Computed properties of Cd5S4Se (C2/m)

This crystal was derived from Pb5S4Se (C2/m; itself made from PbS by substitution) by replacing Pb by Cd.

Method
We optimised the atoms and lattice with plane-wave PBE in VASP, keeping the symmetry. We then ran r2SCAN (VASP) on the result. For comparison we relaxed it with the machine-learned potential SevenNet-l3i5.

Computing times, on virtual CPUs of a shared server
Method | k-points | Work | Runs | Total CPU time
PBE (VASP) | 8×8×8 | 4 cells of 10 atoms, relaxed | 33 | 5.3 h
r2SCAN (VASP) | 8×8×8 | 4 cells of 10 atoms, fixed geometry | 8 | 6.3 h
SevenNet-l3i5 | n/a | 4 cells of 10 atoms, relaxed, some with phonons and elastic constants | 122 | 3.2 min
This crystal was computed as one of a series. A total includes any relaxation, mostly from another method's geometry, and further runs for band edges, spin states, other properties or references, whose cells and meshes can differ.

The density of states is a broadened average over interpolated bands, and can be 20% or more from the value at the Fermi level itself. The orbitals' densities at the program's own Fermi level add up to more than the PBE density of states. Two such values in three are over 10% too low, and some by half. The formation energy's elemental references include the S8 molecule.

Structure
The crystal is monoclinic, C2/m (No. 12), with a = 13.024 Å, b = 3.923 Å, c = 9.623 Å, β = 119.5°. Its sites are S 4i (0.1981, 0, 0.297), 4i (0.3984, 0, 0.095); Se 2c (0, 0, 1/2); Cd 2a (0, 0, 0), 4i (0.7978, 0, 0.193), 4i (0.3950, 0, 0.604).

Properties
Band gap (eV): PBE gives 0.00, r2SCAN gives 0.37
Formation energy (eV/atom): PBE gives −0.490, SevenNet-l3i5 gives −0.502
Volume per atom (Å³): PBE gives 21.39, SevenNet-l3i5 gives 21.47
Bulk modulus (GPa): SevenNet-l3i5 gives 68
Density of states at E_F (states/eV per atom): PBE gives 0.06

It has no band gap in PBE, and the states at the Fermi level are mainly S p and Se p.

Stability
At 0 K, SevenNet-l3i5 finds no imaginary vibration in a supercell of 40 atoms.